Relaxed structures: MgHg2Be2Te5

Hydrostatic pressure was applied to MgHg2Be2Te5. The atoms and the lattice relaxed at each pressure.

MgHg2Be2Te5 (R3m), at 1 GPa, relaxed in r2SCAN (VASP):
{"group": "R3m", "cell": {"a": 4.333, "c": 107.934}, "sites": [["Be", "3a", 0, 0, 0.1502], ["Be", "3a", 0, 0, 0.2512], ["Be", "3a", 0, 0, 0.7515], ["Be", "3a", 0, 0, 0.947], ["Hg", "3a", 0, 0, 0.0514], ["Hg", "3a", 0, 0, 0.4501], ["Hg", "3a", 0, 0, 0.5512], ["Hg", "3a", 0, 0, 0.6457], ["Mg", "3a", 0, 0, 0.3493], ["Mg", "3a", 0, 0, 0.8491], ["Te", "3a", 0, 0, 0.0258], ["Te", "3a", 0, 0, 0.1279], ["Te", "3a", 0, 0, 0.2289], ["Te", "3a", 0, 0, 0.3238], ["Te", "3a", 0, 0, 0.4244], ["Te", "3a", 0, 0, 0.5256], ["Te", "3a", 0, 0, 0.62], ["Te", "3a", 0, 0, 0.7291], ["Te", "3a", 0, 0, 0.8234], ["Te", "3a", 0, 0, 0.9244]]}

MgHg2Be2Te5 (R3m), at 1 GPa, relaxed in PBEsol (VASP):
{"group": "R3m", "cell": {"a": 4.298, "c": 107.129}, "sites": [["Be", "3a", 0, 0, 0.053], ["Be", "3a", 0, 0, 0.2483], ["Be", "3a", 0, 0, 0.7486], ["Be", "3a", 0, 0, 0.8498], ["Hg", "3a", 0, 0, 0.3545], ["Hg", "3a", 0, 0, 0.4486], ["Hg", "3a", 0, 0, 0.5499], ["Hg", "3a", 0, 0, 0.9484], ["Mg", "3a", 0, 0, 0.1511], ["Mg", "3a", 0, 0, 0.6508], ["Te", "3a", 0, 0, 0.0756], ["Te", "3a", 0, 0, 0.1769], ["Te", "3a", 0, 0, 0.2707], ["Te", "3a", 0, 0, 0.3802], ["Te", "3a", 0, 0, 0.4742], ["Te", "3a", 0, 0, 0.5756], ["Te", "3a", 0, 0, 0.6765], ["Te", "3a", 0, 0, 0.771], ["Te", "3a", 0, 0, 0.8722], ["Te", "3a", 0, 0, 0.974]]}

MgHg2Be2Te5 (R3m), at 2 GPa, relaxed in r2SCAN (VASP):
{"group": "R3m", "cell": {"a": 4.3, "c": 107.46}, "sites": [["Be", "3a", 0, 0, 0.053], ["Be", "3a", 0, 0, 0.2484], ["Be", "3a", 0, 0, 0.7487], ["Be", "3a", 0, 0, 0.8497], ["Hg", "3a", 0, 0, 0.3544], ["Hg", "3a", 0, 0, 0.4488], ["Hg", "3a", 0, 0, 0.5499], ["Hg", "3a", 0, 0, 0.9487], ["Mg", "3a", 0, 0, 0.151], ["Mg", "3a", 0, 0, 0.6508], ["Te", "3a", 0, 0, 0.0756], ["Te", "3a", 0, 0, 0.1766], ["Te", "3a", 0, 0, 0.2708], ["Te", "3a", 0, 0, 0.3801], ["Te", "3a", 0, 0, 0.4744], ["Te", "3a", 0, 0, 0.5756], ["Te", "3a", 0, 0, 0.6762], ["Te", "3a", 0, 0, 0.771], ["Te", "3a", 0, 0, 0.872], ["Te", "3a", 0, 0, 0.9742]]}

MgHg2Be2Te5 (R3m), at 2 GPa, relaxed in PBEsol (VASP):
{"group": "R3m", "cell": {"a": 4.266, "c": 106.665}, "sites": [["Be", "3a", 0, 0, 0.053], ["Be", "3a", 0, 0, 0.2482], ["Be", "3a", 0, 0, 0.7486], ["Be", "3a", 0, 0, 0.8497], ["Hg", "3a", 0, 0, 0.3546], ["Hg", "3a", 0, 0, 0.4487], ["Hg", "3a", 0, 0, 0.55], ["Hg", "3a", 0, 0, 0.9485], ["Mg", "3a", 0, 0, 0.1511], ["Mg", "3a", 0, 0, 0.6509], ["Te", "3a", 0, 0, 0.0756], ["Te", "3a", 0, 0, 0.1769], ["Te", "3a", 0, 0, 0.2706], ["Te", "3a", 0, 0, 0.3803], ["Te", "3a", 0, 0, 0.4742], ["Te", "3a", 0, 0, 0.5757], ["Te", "3a", 0, 0, 0.6765], ["Te", "3a", 0, 0, 0.7709], ["Te", "3a", 0, 0, 0.8721], ["Te", "3a", 0, 0, 0.974]]}

MgHg2Be2Te5 (R3m), at 3 GPa, relaxed in r2SCAN (VASP):
{"group": "R3m", "cell": {"a": 4.269, "c": 107.023}, "sites": [["Be", "3a", 0, 0, 0.1503], ["Be", "3a", 0, 0, 0.2513], ["Be", "3a", 0, 0, 0.7516], ["Be", "3a", 0, 0, 0.947], ["Hg", "3a", 0, 0, 0.0513], ["Hg", "3a", 0, 0, 0.45], ["Hg", "3a", 0, 0, 0.5511], ["Hg", "3a", 0, 0, 0.6455], ["Mg", "3a", 0, 0, 0.3492], ["Mg", "3a", 0, 0, 0.8489], ["Te", "3a", 0, 0, 0.0258], ["Te", "3a", 0, 0, 0.1281], ["Te", "3a", 0, 0, 0.2291], ["Te", "3a", 0, 0, 0.3238], ["Te", "3a", 0, 0, 0.4244], ["Te", "3a", 0, 0, 0.5256], ["Te", "3a", 0, 0, 0.6199], ["Te", "3a", 0, 0, 0.7293], ["Te", "3a", 0, 0, 0.8234], ["Te", "3a", 0, 0, 0.9244]]}

MgHg2Be2Te5 (R3m), at 3 GPa, relaxed in PBEsol (VASP):
{"group": "R3m", "cell": {"a": 4.235, "c": 106.273}, "sites": [["Be", "3a", 0, 0, 0.053], ["Be", "3a", 0, 0, 0.2482], ["Be", "3a", 0, 0, 0.7485], ["Be", "3a", 0, 0, 0.8497], ["Hg", "3a", 0, 0, 0.3547], ["Hg", "3a", 0, 0, 0.4487], ["Hg", "3a", 0, 0, 0.55], ["Hg", "3a", 0, 0, 0.9485], ["Mg", "3a", 0, 0, 0.1512], ["Mg", "3a", 0, 0, 0.651], ["Te", "3a", 0, 0, 0.0756], ["Te", "3a", 0, 0, 0.1769], ["Te", "3a", 0, 0, 0.2705], ["Te", "3a", 0, 0, 0.3803], ["Te", "3a", 0, 0, 0.4742], ["Te", "3a", 0, 0, 0.5757], ["Te", "3a", 0, 0, 0.6764], ["Te", "3a", 0, 0, 0.7708], ["Te", "3a", 0, 0, 0.872], ["Te", "3a", 0, 0, 0.974]]}

MgHg2Be2Te5 (R3m), at 4 GPa, relaxed in r2SCAN (VASP):
{"group": "R3m", "cell": {"a": 4.24, "c": 106.657}, "sites": [["Be", "3a", 0, 0, 0.1504], ["Be", "3a", 0, 0, 0.2514], ["Be", "3a", 0, 0, 0.7517], ["Be", "3a", 0, 0, 0.947], ["Hg", "3a", 0, 0, 0.0512], ["Hg", "3a", 0, 0, 0.4499], ["Hg", "3a", 0, 0, 0.551], ["Hg", "3a", 0, 0, 0.6454], ["Mg", "3a", 0, 0, 0.3491], ["Mg", "3a", 0, 0, 0.8489], ["Te", "3a", 0, 0, 0.0258], ["Te", "3a", 0, 0, 0.1281], ["Te", "3a", 0, 0, 0.2291], ["Te", "3a", 0, 0, 0.3239], ["Te", "3a", 0, 0, 0.4244], ["Te", "3a", 0, 0, 0.5256], ["Te", "3a", 0, 0, 0.6198], ["Te", "3a", 0, 0, 0.7294], ["Te", "3a", 0, 0, 0.8234], ["Te", "3a", 0, 0, 0.9245]]}

MgHg2Be2Te5 (R3m), at 4 GPa, relaxed in PBEsol (VASP):
{"group": "R3m", "cell": {"a": 4.206, "c": 105.923}, "sites": [["Be", "3a", 0, 0, 0.053], ["Be", "3a", 0, 0, 0.2481], ["Be", "3a", 0, 0, 0.7484], ["Be", "3a", 0, 0, 0.8496], ["Hg", "3a", 0, 0, 0.3549], ["Hg", "3a", 0, 0, 0.4488], ["Hg", "3a", 0, 0, 0.5501], ["Hg", "3a", 0, 0, 0.9486], ["Mg", "3a", 0, 0, 0.1513], ["Mg", "3a", 0, 0, 0.651], ["Te", "3a", 0, 0, 0.0756], ["Te", "3a", 0, 0, 0.1769], ["Te", "3a", 0, 0, 0.2705], ["Te", "3a", 0, 0, 0.3804], ["Te", "3a", 0, 0, 0.4742], ["Te", "3a", 0, 0, 0.5757], ["Te", "3a", 0, 0, 0.6764], ["Te", "3a", 0, 0, 0.7707], ["Te", "3a", 0, 0, 0.8719], ["Te", "3a", 0, 0, 0.974]]}
